Trigonal RuPdPtO6 from first principles

RuPdPtO6 was built from FePd2O6 (P-31m) by replacing Fe by Ru, then replacing 50% of the Pd by Pt in an ordered pattern.

How was it computed?
Our DFT code relaxed the cell in r2SCAN+rVV10, with our DFT code's soft PAW datasets, plane waves to 500 eV, Gaussian smearing of 0.1 eV. That geometry also served for LDA (Quantum ESPRESSO). A copy was also relaxed with rVV10 (our DFT code).

Computing times, on virtual CPUs of a shared AMD EPYC server
Method | k-points | One run
r2SCAN+rVV10 (our DFT code) | 7×7×7 | 84 s on 1 CPU
r2SCAN+rVV10 (VASP) | 7×7×7 | not given
rVV10 (our DFT code) | 7×7×7 | 56 s on 1 CPU
LDA (Quantum ESPRESSO) | 7×7×7 | not given
r2SCAN+rVV10+SOC (VASP) | 7×7×7 | not given
HLE17 (VASP) | 7×7×7 | not given
SCAN (VASP) | 7×7×7 | not given
PBEsol+DMFT (w2dynamics) | 10×8×8 | not given
One run is the wall time to compute the 9-atom cell from scratch, at fixed geometry with those k-points, plus any analysis of its bands, orbitals and charges, which differs between methods. DMFT's k-points and times are for primitive cells, which can have fewer atoms, and one run covers its bands and all the iterations of its loop.

r2SCAN+rVV10 often misses the gap of magnetic compounds like this one. Bulk RuPdPtO6 was computed with parallel spins. At its relaxed geometry under rVV10, the lower of two antiparallel starts ends about 15 meV per magnetic atom higher, and no other order was tried.

Where are the atoms?
The crystal is trigonal, P312 (No. 149), with a = 5.346 Å, c = 4.135 Å. Its sites are O 6l (0.0012, 0.3308, 0.227); Ru 1a (0, 0, 0); Pt 1c (1/3, 2/3, 0); Pd 1e (2/3, 1/3, 0).

What is known of its stability?
At 0 K, rVV10 finds no imaginary vibration at the zone centre.

What does the calculation predict?
Method | Formation energy (eV/atom) | Spin moment per atom (μB) | Volume per atom (Å³) | Bulk modulus (GPa)
r2SCAN+rVV10 | −0.654 | 0.22 | 11.37 | n/a
rVV10 | −0.663 | 0.22 | 11.91 | 78
LDA | n/a | 0.19 | n/a | n/a

It has no band gap in r2SCAN+rVV10, and the states at the Fermi level are mainly Ru d and O p. The hybrid HSE06 in our DFT code has no result, as its electronic state failed the program's own checks. The hybrid HSE06 in the program VASP has no result, as it failed a test of convergence. Dynamical mean-field theory (PBEsol+DMFT in w2dynamics; U = 5.2 eV and J = 0.7 eV on Pd d; U = 4.8 eV and J = 0.62 eV on Ru d; a static U of 8 eV on O p) describes the paramagnet at 600 K. Such results depend on U and J, and a gap is typically 0.6 eV off. The paramagnet is an insulator, whose states are 66% Ru and Pd d just below the gap and 66% just above. It has a gap of about 0.3 eV and unscreened d moments of up to 1.7 μB.